Orthorhombic CdCrNiO4 from first principles

The starting structure is that of CuCdVO4 (Cmcm), with Cu replaced by Ni, and V replaced by Cr.

VASP relaxed the atoms and the lattice in PBE+U, with PBE PAW potentials (O, Cr_pv, Ni_pv, Cd), a 520 eV cutoff, Gaussian smearing of 0.05 eV, U = 3.7 eV on Cr d, U = 6.2 eV on Ni d and 5×5×4 k-points along the computed cell's own vectors. r2SCAN was run once at that geometry, with no U, from the same starting spins. Its potential for Cr has the 3p shell in the core. The spins are collinear and spin–orbit coupling is left out, so no moment has an orbital part. An atom's moment is the part within a sphere round it, so the atoms' moments needn't add up to the cell's. In a test, such moments on V to Ni lay typically 0.2 to 0.4 μB from measured ordered moments. In a test, a search of spin orders like the one below ended with antiparallel spins for three in four known antiferromagnets, and with parallel ones for seven in eight ferromagnets.

Computing times, on virtual CPUs of a shared server
Method | k-points | Work | Runs | Total CPU time
PBE+U (VASP) | 5×5×4 | 1 cell of 14 atoms, relaxed | 19 | 12 h
r2SCAN (VASP) | 5×5×4 | 1 cell of 14 atoms, fixed geometry | 1 | 32 min
A total includes any relaxation, mostly from another method's geometry, and further runs for band edges, spin states, other properties or references, whose cells and meshes can differ.

The PBE+U formation energy is against the pure elements, each relaxed by the same method but with no U on Cr or Ni. It includes the fitted corrections of Wang et al. (2021) that the Materials Project uses: −0.687 eV for each O, −1.999 eV for each Cr and −2.541 eV for each Ni. In a test on known compounds, such values lay typically 0.05 eV per atom from measured enthalpies, and over 0.18 in one case of ten. It doesn't show whether the crystal is stable against other compounds.

The crystal is orthorhombic (Cmcm). Its 14-atom cell in extended XYZ format, in Å:
14
Lattice="3.0204 -4.5951 0 3.0204 4.5951 0 0 0 6.5552" pbc="T T T"
O 3.02 2.263 0.145
O 3.02 -2.263 3.423
O 3.02 -2.263 6.41
O 3.02 2.263 3.133
O 1.668 0.053 1.639
O 4.373 -0.053 4.916
O 4.373 0.053 1.639
O 1.668 -0.053 4.916
Cr 3.02 1.304 1.639
Cr 3.02 -1.304 4.916
Ni 3.02 -1.468 1.639
Ni 3.02 1.468 4.916
Cd 0 0 0
Cd 0 0 3.278

Spin moments in μB, in the same order of atoms:
PBE+U: −0.04 −0.04 −0.04 −0.04 −0.06 −0.06 −0.06 −0.06 2.00 2.00 −1.76 −1.76 0.00 0.00
r2SCAN: 0.06 0.06 0.06 0.06 0.08 0.08 0.08 0.08 1.88 1.88 1.65 1.65 0.02 0.02

Property | Method and value
Net spin moment of the 14-atom cell | PBE+U gives 0.00 μB, r2SCAN gives 8.00 μB
Formation energy | PBE+U gives −1.490 eV/atom
Volume | PBE+U gives 13.00 Å³ per atom

In PBE+U the state given has antiparallel spins that cancel, and a gap at the computed k-points. Its spins started with sizes of 4 μB on Cr and 1 μB on Ni. The crystal was first relaxed from a start with parallel spins, and two other patterns of signs were then tried at that geometry. The first state is the one given. The nearest other had antiparallel spins that cancel, and lay within 1 meV per atom of Cr or Ni of it, above or below. So small a difference leaves the true order open. The relaxation kept the symmetry of the atoms and their starting spins. Any distortions of under 0.02 Å were then averaged out. r2SCAN reached another spin state than PBE+U did.